Relaxed structures: SnGe6C

One point defect at a time was put into SnGe6C: Ge vacancy (site 4 of 6); Ge vacancy (site 6 of 6); Sn vacancy. The perfect cell has 32 atoms. Its lattice was held, and the atoms relaxed.

SnGe6C (P3m1), relaxed in PBEsol (GPAW):
{"group": "P3m1", "cell": {"a": 3.894, "c": 12.863}, "sites": [["C", "1a", 0, 0, 0.0814], ["Ge", "1a", 0, 0, 0.4063], ["Ge", "1a", 0, 0, 0.5966], ["Ge", "1a", 0, 0, 0.9257], ["Ge", "1b", "1/3", "2/3", 0.6649], ["Ge", "1b", "1/3", "2/3", 0.856], ["Ge", "1c", "2/3", "1/3", 0.338], ["Sn", "1c", "2/3", "1/3", 0.1312]]}

A neutral Ge vacancy (site 4 of 6) in SnGe6C (P3m1), 32-atom cell, relaxed in PBEsol (GPAW):
{"group": "P3m1", "cell": {"a": 7.788, "c": 12.863}, "sites": [["C", "1b", "1/3", "2/3", 0.9197], ["C", "3d", 0.3306, 0.1653, 0.9212], ["Ge", "1a", 0, 0, 0.1796], ["Ge", "1b", "1/3", "2/3", 0.0749], ["Ge", "1b", "1/3", "2/3", 0.4001], ["Ge", "1b", "1/3", "2/3", 0.5917], ["Ge", "1c", "2/3", "1/3", 0.654], ["Ge", "3d", 0.1656, 0.3312, 0.6607], ["Ge", "3d", 0.2769, 0.1384, 0.3919], ["Ge", "3d", 0.3208, 0.1604, 0.077], ["Ge", "3d", 0.3296, 0.1648, 0.5854], ["Ge", "3d", 0.501, 0.002, 0.1482], ["Ge", "3d", 0.5044, 0.0087, 0.3397], ["Sn", "1c", "2/3", "1/3", 0.8681], ["Sn", "3d", 0.1661, 0.3322, 0.8683]]}

A neutral Ge vacancy (site 6 of 6) in SnGe6C (P3m1), 32-atom cell, relaxed in PBEsol (GPAW):
{"group": "P3m1", "cell": {"a": 7.788, "c": 12.863}, "sites": [["C", "1b", "1/3", "2/3", 0.9208], ["C", "3d", 0.3312, 0.1656, 0.9242], ["Ge", "1a", 0, 0, 0.2912], ["Ge", "1b", "1/3", "2/3", 0.0766], ["Ge", "1b", "1/3", "2/3", 0.4047], ["Ge", "1b", "1/3", "2/3", 0.5953], ["Ge", "1c", "2/3", "1/3", 0.6575], ["Ge", "3d", 0.0027, 0.5014, 0.1494], ["Ge", "3d", 0.1656, 0.3313, 0.6626], ["Ge", "3d", 0.3095, 0.1547, 0.3974], ["Ge", "3d", 0.3249, 0.1625, 0.0791], ["Ge", "3d", 0.3307, 0.1654, 0.5897], ["Ge", "3d", 0.5022, 0.0045, 0.3404], ["Sn", "1c", "2/3", "1/3", 0.8707], ["Sn", "3d", 0.1667, 0.3334, 0.8703]]}

A neutral Sn vacancy in SnGe6C (P3m1), 32-atom cell, relaxed in PBEsol (GPAW):
{"group": "P3m1", "cell": {"a": 7.788, "c": 12.863}, "sites": [["C", "1c", "2/3", "1/3", 0.914], ["C", "3d", 0.1946, 0.3891, 0.9207], ["Ge", "1a", 0, 0, 0.7072], ["Ge", "1b", "1/3", "2/3", 0.1546], ["Ge", "1b", "1/3", "2/3", 0.3458], ["Ge", "1c", "2/3", "1/3", 0.0682], ["Ge", "1c", "2/3", "1/3", 0.402], ["Ge", "1c", "2/3", "1/3", 0.5931], ["Ge", "3d", 0.0068, 0.5034, 0.6555], ["Ge", "3d", 0.1531, 0.3063, 0.5983], ["Ge", "3d", 0.1634, 0.3269, 0.4073], ["Ge", "3d", 0.1688, 0.3376, 0.0672], ["Ge", "3d", 0.3328, 0.1664, 0.3318], ["Ge", "3d", 0.3347, 0.1673, 0.1396], ["Sn", "3d", 0.0018, 0.5009, 0.8617]]}
